Crystal record: NbRuCo (P63/mmc)

NbRuCo was modelled from TaRuCo (P63/mmc) by replacing Ta by Mo, then replacing Mo by Nb.

We optimised the atoms and lattice with plane-wave r2SCAN in VASP, keeping the symmetry. For comparison we relaxed it with PBEsol (VASP) and the machine-learned potential MACE-MPA-0.

Computing times, on virtual CPUs of a shared Intel Xeon server
Method | k-points | One run
r2SCAN (VASP) | 10×10×7 | not given
PBEsol (VASP) | 10×10×7 | not given
MACE-MPA-0 | n/a | under 1 s on 1 CPU
PBEsol+DMFT (w2dynamics) | 16×16×10 | 24 min on 8 CPUs
One run is the wall time to compute the 6-atom cell from scratch, at fixed geometry with those k-points, plus any analysis of its bands, orbitals and charges, which differs between methods. DMFT's k-points and times are for primitive cells, which can have fewer atoms, and one run covers its bands and all the iterations of its loop.

The properties listed below are for a state with no moment on Co. Optical values are for the mean permittivity over polarisations, from direct transitions, broadened by 0.1 eV or more, and lack excitons, local fields and phonons. They have a k-mesh of their own (16×16×12), which can leave them a few per cent off. Free electrons have Gaussian fillings of 0.2 eV here, and an assumed damping of 0.1 eV. In tests on known metals, the reflectance of orange or red light was typically 5 points off, but up to 30 in coloured ones such as copper and gold. In tests on known crystals, the index and extinction at 193 nm were typically 0.1 off, and at times 0.6. The density of states is a broadened average over interpolated bands, and can be 20% or more from the value at the Fermi level itself. A review of the runs doubts the density of states, as the average over energy may be far from the value at the Fermi level itself, and can even change the other way.

The crystal is hexagonal (P63/mmc). Its primitive cell in POSCAR format:
NbRuCo
1.0
3.6509 0 -2.1079
-3.6509 0 -2.1079
0 5.3125 0
Co Ru Nb
2 2 2
Direct
0.3333 0.6667 0.75
0.6667 0.3333 0.25
0 0 0
0 0 0.5
0.3333 0.6667 0.25
0.6667 0.3333 0.75

At 0 K, MACE-MPA-0 finds no imaginary vibration in a supercell of 48 atoms.

Formation energy (eV/atom): r2SCAN gives −0.189, PBEsol gives −0.250, MACE-MPA-0 gives −0.238
Volume per atom (Å³): r2SCAN gives 13.63, PBEsol gives 13.39, MACE-MPA-0 gives 14.08
Reflectance at 589 nm (%): r2SCAN gives 61.2, PBEsol gives 65.0
Refractive index at 589 nm: r2SCAN gives 5.51, PBEsol gives 5.30
Extinction coefficient at 193 nm: r2SCAN gives 2.96, PBEsol gives 2.95
Bulk modulus (GPa): MACE-MPA-0 gives 264
Density of states within 0.4 eV of E_F (states/eV per atom): r2SCAN gives 0.64, PBEsol gives 0.70

It has no band gap in r2SCAN, and the states at the Fermi level are mainly Co d and Ru d. Dynamical mean-field theory (PBEsol+DMFT in w2dynamics; U = 7.3 eV and J = 0.88 eV on Co d; U = 3 eV and J = 0.48 eV on Nb d; U = 4.7 eV and J = 0.62 eV on Ru d) describes the paramagnet at 600 K. Such results depend on U and J. The paramagnet is a Fermi liquid. It has a mass enhancement of 1.2 and no large unscreened d moment.